NbRu3RhAl3 (Amm2)

The starting structure is that of RuAl (Pm-3m), with 1/4 of the Al replaced by Nb and 1/4 of the Ru replaced by Rh in one ordered arrangement.

Our DFT code relaxed the cell in r2SCAN, with our DFT code's soft PAW datasets, plane waves to 500 eV, Gaussian smearing of 0.1 eV. A copy was also relaxed with PBEsol (our DFT code) and the machine-learned potential MACE-MPA-0.

Computing times, on virtual CPUs of a shared AMD EPYC server
Method | k-points | One run
r2SCAN (our DFT code) | 8×7×7 | 91 s on 1 CPU
PBEsol (our DFT code) | 8×7×7 | 48 s on 1 CPU
rSCAN (GPAW) | 8×7×7 | not given
OFR2 (VASP) | 8×7×7 | not given
HSE06 (our DFT code) | 7×6×6 | 77 s on 4 CPUs
MACE-MPA-0 | n/a | under 1 s on 1 CPU
One run is the wall time to compute the 8-atom cell from scratch, at fixed geometry with those k-points, plus any analysis of its bands, orbitals and charges, which differs between methods.

The resistivity is only the part that phonons cause in a perfect, ordered crystal, by the Boltzmann equation with harmonic phonons and no thermal expansion. In tests, half of 74 compounds measured 1.1 to 2 times r2SCAN's value, or 1.2 to 2.1 times PBEsol's, in part from their defects. A quarter measured more, carbides often several times as much, and a few about a third less than was computed. The mean over directions is the inverse of the mean conductivity, and is near a polycrystal's value.

Orthorhombic, Amm2 (No. 38), with a = 4.295 Å, b = 8.536 Å, c = 6.068 Å
Al 4d (0, 0.250, 0.251), 2b (1/2, 0, 0.251)
Nb 2b (1/2, 0, 0.744)
Ru 2a (0, 0, 0.496), 4e (1/2, 0.249, 0.000)
Rh 2a (0, 0, 0.008)

Property | Method and value
Formation energy (eV/atom) | r2SCAN gives −0.827, PBEsol gives −0.734, MACE-MPA-0 gives −0.722
Volume per atom (Å³) | r2SCAN gives 13.90, PBEsol gives 13.76, MACE-MPA-0 gives 14.29
Resistivity from phonons at 300 K (mean over directions), in μΩ cm | r2SCAN gives 13.1, PBEsol gives 13.2
Bulk modulus (GPa) | PBEsol gives 232, MACE-MPA-0 gives 230

It has no band gap in r2SCAN. It has none in HSE06 either.

At 0 K, r2SCAN finds no imaginary vibration in a supercell of 96 atoms.